Relaxed structures: Pt4InSb

Films of Pt4InSb with (010) faces were cut to different thicknesses. Each has the bulk's composition, and bare surfaces. Indices refer to the conventional cell of the ordered crystal (C2/m). The in-plane lattice was held at the bulk's, and all atoms relaxed.

The (010) surface of Pt4InSb (C2/m), 4.0 Å film, relaxed in PBEsol (Quantum ESPRESSO) (doubtful):
12
Lattice="8.3906 -0.031 0 -3.4527 6.8972 0 0 0 14.9784" pbc="T T F"
In 4.195 -0.016 6.225
Pt 1.805 0.952 6.553
Sb 2.469 3.433 6.593
Pt 3.133 5.914 6.553
Pt 4.793 2.469 6.683
Pt 0.145 4.397 6.683
Pt 6.067 0.933 8.296
Pt -1.129 5.933 8.296
Sb 0 0 8.386
Pt 0.664 2.481 8.425
Pt 4.274 4.386 8.425
In -1.726 3.449 8.754

The (010) surface of Pt4InSb (C2/m), 5.9 Å film, relaxed in PBEsol (Quantum ESPRESSO):
18
Lattice="8.3906 -0.031 0 -3.4527 6.8972 0 0 0 16.9569" pbc="T T F"
Sb 2.469 3.433 6.217
In 4.195 -0.016 6.353
Pt 1.763 0.94 6.653
Pt 4.845 2.488 6.663
Pt 0.093 4.378 6.663
Pt 3.175 5.926 6.653
Sb 0 0 8.478
Pt 5.909 0.863 8.478
Pt 1.029 2.7 8.478
In -1.726 3.449 8.478
Pt 3.909 4.166 8.478
Pt -0.971 6.003 8.478
Pt 1.763 0.94 10.304
Pt 4.845 2.488 10.294
Pt 0.093 4.378 10.294
Pt 3.175 5.926 10.304
In 4.195 -0.016 10.604
Sb 2.469 3.433 10.739
